Computed properties of HfCu (R-3m)

This crystal was built from HfCu (Cm; itself made from CuZr by substitution) by relaxing it anew from the CuPt type structure.

PBEsol: plane-wave DFT (VASP), gave the structure
PET-OMAD-S: machine-learned potential, relaxed for itself

Computing times, on virtual CPUs of a shared server
Method | k-points | One run
PBEsol (VASP) | 14×14×14 | 81 s on 1 CPU
PET-OMAD-S | n/a | under 1 s on 1 CPU
One run is the wall time to compute the 2-atom cell from scratch, at fixed geometry with those k-points, plus any analysis of its bands, orbitals and charges, which differs between methods.

A machine-learned potential finds that this structure, once disturbed, distorts and gains at least 232 meV per atom. The density of states is a broadened average over interpolated bands, and can be 20% or more from the value at the Fermi level itself. The Fermi velocity is from interpolated bands, which at times puts it 10 to 20% too low.

The crystal is trigonal (R-3m). Its primitive cell in extended XYZ format, in Å:
2
Lattice="-1.5455 2.6768 0 3.0909 0 0 1.5455 -0.8923 -4.1752" pbc="T T T"
Hf 0 0 0
Cu 1.545 0.892 -2.088

At 0 K, PET-OMAD-S finds it unstable, with imaginary vibration in a supercell of 64 atoms (down to 95i cm⁻¹). In PBEsol another structure, of space group Cm, lies 312 meV/atom lower.

Property | PBEsol | PET-OMAD-S
Formation energy (eV/atom) | 0.175 | 0.146
Volume per atom (Å³) | 17.27 | 17.06
Bulk modulus (GPa) | n/a | 106
Density of states at E_F (states/eV per atom) | 1.12 | n/a
Mean Fermi velocity (10⁵ m/s) | 3.3 | n/a

It has no band gap in PBEsol, and the states at the Fermi level are mainly Hf d and Cu d.